C10H18Br2N4Se2Sn (P-1)

C10H18Br2N4Se2Sn was derived from C10H18Br2N4S2Sn (P-1) by replacing S by Se.

We optimised the atoms and lattice with plane-wave r2SCAN+D3(BJ) in our DFT code, keeping the symmetry. We then ran the hybrid HSE06+D3(BJ) (our DFT code) on the result.

Computing times, on virtual CPUs of a shared AMD EPYC server
Method | k-points | One run
r2SCAN+D3(BJ) (our DFT code) | 3×3×3 | 87 s on 1 CPU
r2SCAN+D3(BJ) (VASP) | 3×3×3 | not given
r2SCAN+D3(BJ) (our DFT code, second run) | 3×3×3 | 45 s on 1 CPU
HSE12 (VASP) | 2×2×2 | not given
HSE06+D3(BJ) (our DFT code) | 3×3×3 | 1.9 min on 2 CPUs
One run is the wall time to compute the 37-atom cell from scratch, at fixed geometry with those k-points, plus any analysis of its bands, orbitals and charges, which differs between methods. Semilocal runs correct the energies, forces and stresses of HSE06+D3(BJ) (our DFT code) for a coarse k-mesh, and a single run's time leaves them out.

The formation energy's elemental references include the Br2 molecule and diamond-cubic C. The HSE06+D3(BJ) k-mesh is coarse, which can put its gap about 0.05 eV off.

Method | Band gap (eV) | Formation energy (eV/atom) | Volume per atom (Å³)
r2SCAN+D3(BJ) | 3.68 | −0.190 | 11.40
HSE06+D3(BJ) | 4.37 | n/a | n/a

In r2SCAN+D3(BJ) the gap is indirect; the valence edge is mainly Se p and C p; the conduction edge is mainly C p and N p. The machine-learned potential MACE-MPA-0+D3(BJ) disagrees on the volume per atom, giving 12.58 Å³.

Triclinic, P-1 (No. 2), with a = 6.989 Å, b = 7.352 Å, c = 8.685 Å, α = 82.0°, β = 79.9°, γ = 74.8°
H 2i (0.346, 0.091, 0.946), 2i (0.155, 0.300, 0.983), 2i (0.398, 0.208, 0.183), 2i (0.681, 0.003, 0.759), 2i (0.149, 0.217, 0.272), 2i (0.375, 0.287, 0.710), 2i (0.239, 0.412, 0.422), 2i (0.136, 0.771, 0.418), 2i (0.666, 0.412, 0.161)
C 2i (0.217, 0.154, 0.029), 2i (0.272, 0.143, 0.191), 2i (0.771, 0.256, 0.363), 2i (0.316, 0.427, 0.657), 2i (0.250, 0.488, 0.516)
N 2i (0.197, 0.683, 0.507), 2i (0.698, 0.414, 0.271)
Se 2i (0.813, 0.006, 0.324)
Br 2i (0.259, 0.665, 0.104)
Sn 1a (0, 0, 0)